Orthorhombic Ga3Al2P4Sb from first principles

The starting structure is that of GaP (F-43m), with 1/5 of the P replaced by Sb and 2/5 of the Ga replaced by Al in one ordered arrangement.

How was it computed?
Structure relaxed by r2SCAN in our DFT code. Also run on that structure: the hybrid HSE06 (VASP). Relaxed separately: PBEsol (our DFT code).

Computing times, on virtual CPUs of a shared AMD EPYC server
Method | k-points | One run
r2SCAN (our DFT code) | 6×6×6 | 96 s on 1 CPU
r2SCAN (VASP) | 6×6×6 | not given
PBEsol (our DFT code) | 6×6×6 | 58 s on 1 CPU
MVS (VASP) | 6×6×6 | not given
r2SCAN+rVV10 (our DFT code) | 6×6×6 | 52 s on 1 CPU
HISS (our DFT code) | 4×4×4 | 96 s on 2 CPUs
HSE06 (VASP) | 4×4×4 | not given
One run is the wall time to compute the 10-atom cell from scratch, at fixed geometry with those k-points, plus any analysis of its bands, orbitals and charges, which differs between methods. Semilocal runs correct the energies, forces and stresses of HISS (our DFT code) and HSE06 (VASP) for a coarse k-mesh, and a single run's time leaves them out.

Spin-orbit coupling is left out of the properties listed below, though the crystal holds Sb. The formation energy's elemental references include orthorhombic P. The HSE06 k-mesh is coarse, which can put its gap about 0.1 eV off.

Where are the atoms?
The crystal is orthorhombic (Imm2). Its primitive cell in POSCAR format:
Ga3Al2P4Sb
1.0
0 -3.9626 0
-3.9596 0 0
1.9798 -1.9813 -13.9863
Al P Ga Sb
2 4 3 1
Direct
0.4046 0.5954 0.1908
0.1907 0.8093 0.6185
0.8571 0.6429 0.2858
0.6431 0.8569 0.7138
0.0475 0.4525 0.9049
0.4522 0.0478 0.0957
0.9999 0.0001 0.0002
0.8093 0.1907 0.3814
0.595 0.405 0.8099
0.2505 0.2495 0.4989

What does the calculation predict?
Method | Band gap (eV) | Formation energy (eV/atom) | Volume per atom (Å³) | Bulk modulus (GPa)
r2SCAN | 1.07 | −0.487 | 21.95 | n/a
HSE06 | 1.47 | n/a | n/a | n/a
PBEsol | 0.68 | −0.356 | 21.78 | 77

In r2SCAN the gap is indirect; the valence edge is mainly Sb p and Al p.

What is known of its stability?
At 0 K, PBEsol finds no imaginary vibration at the zone centre.